Relaxed structures: Sr2MgTeO6

In Sr2MgTeO6, every Sr atom was replaced by Ca or Ba. Each began in the structure of Sr2MgTeO6, and the atoms and the lattice relaxed within its symmetry.

Sr2MgTeO6 (C2/m), relaxed in OFR2 (VASP):
{"group": "C2/m", "cell": {"a": 9.679, "b": 5.586, "c": 5.63, "beta": 125.46}, "sites": [["Mg", "2a", 0, 0, 0], ["O", "4i", 0.242, 0.5, 0.7935], ["O", "8j", 0.027, 0.2568, 0.2861], ["Sr", "4i", 0.25, 0.5, 0.2525], ["Te", "2d", 0, 0.5, 0.5]]}

Ca2MgTeO6 (C2/m), unstable to distortion according to a learned potential, relaxed in HSE06 (VASP):
{"group": "C2/m", "cell": {"a": 9.479, "b": 5.489, "c": 5.495, "beta": 125.06}, "sites": [["Ca", "4i", 0.2489, 0, 0.7337], ["Mg", "2a", 0, 0, 0], ["O", "4i", 0.2369, 0.5, 0.8292], ["O", "8j", 0.0508, 0.2572, 0.3127], ["Te", "2d", 0, 0.5, 0.5]]}

Ca2MgTeO6 (C2/m), unstable to distortion according to a learned potential, relaxed in PBEsol (VASP):
{"group": "C2/m", "cell": {"a": 9.483, "b": 5.491, "c": 5.503, "beta": 125.06}, "sites": [["Ca", "4i", 0.2492, 0, 0.7324], ["Mg", "2a", 0, 0, 0], ["O", "4i", 0.2389, 0.5, 0.8356], ["O", "8j", 0.0539, 0.2552, 0.3139], ["Te", "2d", 0, 0.5, 0.5]]}

Ca2MgTeO6 (C2/m), unstable to distortion according to a learned potential, relaxed in OFR2 (VASP):
{"group": "C2/m", "cell": {"a": 9.467, "b": 5.479, "c": 5.5, "beta": 125.13}, "sites": [["Ca", "4i", 0.2493, 0, 0.7334], ["Mg", "2a", 0, 0, 0], ["O", "4i", 0.2397, 0.5, 0.8353], ["O", "8j", 0.0532, 0.2547, 0.3127], ["Te", "2d", 0, 0.5, 0.5]]}

Ba2MgTeO6 (started in Fm-3m), relaxed in OFR2 (VASP):
{"group": "R-3m", "cell": {"a": 5.727, "c": 14.031}, "sites": [["Ba", "6c", 0, 0, 0.25], ["Mg", "3a", 0, 0, 0], ["O", "18h", 0.0129, 0.5064, 0.2468], ["Te", "3b", 0, 0, 0.5]]}

Ba2MgTeO6 (C2/m), held on the lattice of Sr2MgTeO6, relaxed in HSE06 (VASP):
{"group": "C2/m", "cell": {"a": 9.684, "b": 5.592, "c": 5.623, "beta": 125.4}, "sites": [["Ba", "4i", 0.2498, 0.5, 0.2497], ["Mg", "2a", 0, 0, 0], ["O", "4i", 0.2407, 0.5, 0.7406], ["O", "8j", 0.0001, 0.2597, 0.2604], ["Te", "2d", 0, 0.5, 0.5]]}

Ba2MgTeO6 (C2/m), held on the lattice of Sr2MgTeO6, relaxed in PBEsol (VASP):
{"group": "C2/m", "cell": {"a": 9.686, "b": 5.591, "c": 5.637, "beta": 125.44}, "sites": [["Ba", "4i", 0.2497, 0.5, 0.2496], ["Mg", "2a", 0, 0, 0], ["O", "4i", 0.2431, 0.5, 0.7429], ["O", "8j", 0.0001, 0.2573, 0.2585], ["Te", "2d", 0, 0.5, 0.5]]}

Ba2MgTeO6 (C2/m), held on the lattice of Sr2MgTeO6, relaxed in r2SCAN (VASP):
{"group": "C2/m", "cell": {"a": 9.69, "b": 5.593, "c": 5.624, "beta": 125.41}, "sites": [["Ba", "4i", 0.2498, 0.5, 0.2497], ["Mg", "2a", 0, 0, 0], ["O", "4i", 0.2417, 0.5, 0.7416], ["O", "8j", 0.0001, 0.2586, 0.2594], ["Te", "2d", 0, 0.5, 0.5]]}

Ba2MgTeO6 (C2/m), held on the lattice of Sr2MgTeO6, relaxed in OFR2 (VASP):
{"group": "C2/m", "cell": {"a": 9.679, "b": 5.586, "c": 5.63, "beta": 125.47}, "sites": [["Ba", "4i", 0.2497, 0.5, 0.2496], ["Mg", "2a", 0, 0, 0], ["O", "4i", 0.2434, 0.5, 0.7432], ["O", "8j", 0.0001, 0.257, 0.2581], ["Te", "2d", 0, 0.5, 0.5]]}
